PtReS3Se (P3m1)

PtReS3Se was modelled from MoReS3Se (P3m1; itself made from MoS2 by substitution) by replacing Mo by Pt.

How was it computed?
We optimised the atoms and lattice with plane-wave PBE+D3(BJ) in VASP, keeping the symmetry. We then ran r2SCAN+rVV10 (VASP) on the result.

Computing times, on virtual CPUs of a shared server
Method | k-points | One run
PBE+D3(BJ) (VASP) | 13×13×3 | 4 min on 2 CPUs
r2SCAN+rVV10 (VASP) | 13×13×3 | 14 min on 4 CPUs
One run is the wall time to compute the 6-atom cell from scratch, at fixed geometry with those k-points, plus any analysis of its bands, orbitals and charges, which differs between methods.

A machine-learned potential finds that this structure, once disturbed, distorts and gains at least 172 meV per atom. The density of states is a broadened average over interpolated bands, and can be 20% or more from the value at the Fermi level itself. The formation energy's elemental references include the S8 molecule. Bulk PtReS3Se was computed with parallel spins. At its relaxed geometry under PBE+D3(BJ), the lower of two antiparallel starts ends within 15 meV per magnetic atom, so the true order is left open.

What does the calculation predict?
Method | Formation energy (eV/atom) | Spin moment per atom (μB) | Volume per atom (Å³) | Density of states at E_F (states/eV per atom)
PBE+D3(BJ) | −0.111 | 0.03 | 18.15 | 0.88
r2SCAN+rVV10 | n/a | 0.15 | n/a | 0.72

It has no band gap in PBE+D3(BJ), and the states at the Fermi level are mainly Re d and Pt d.

Where are the atoms?
The crystal is trigonal (P3m1). Its primitive cell in extended XYZ format, in Å:
6
Lattice="3.2776 0 0 -1.6388 2.8385 0 0 0 11.7081" pbc="T T T"
S 1.639 0.946 7.194
S 0 1.892 4.589
S 1.639 0.946 10.157
Se 0 1.892 1.344
Pt 1.639 0.946 3.151
Re 0 1.892 8.689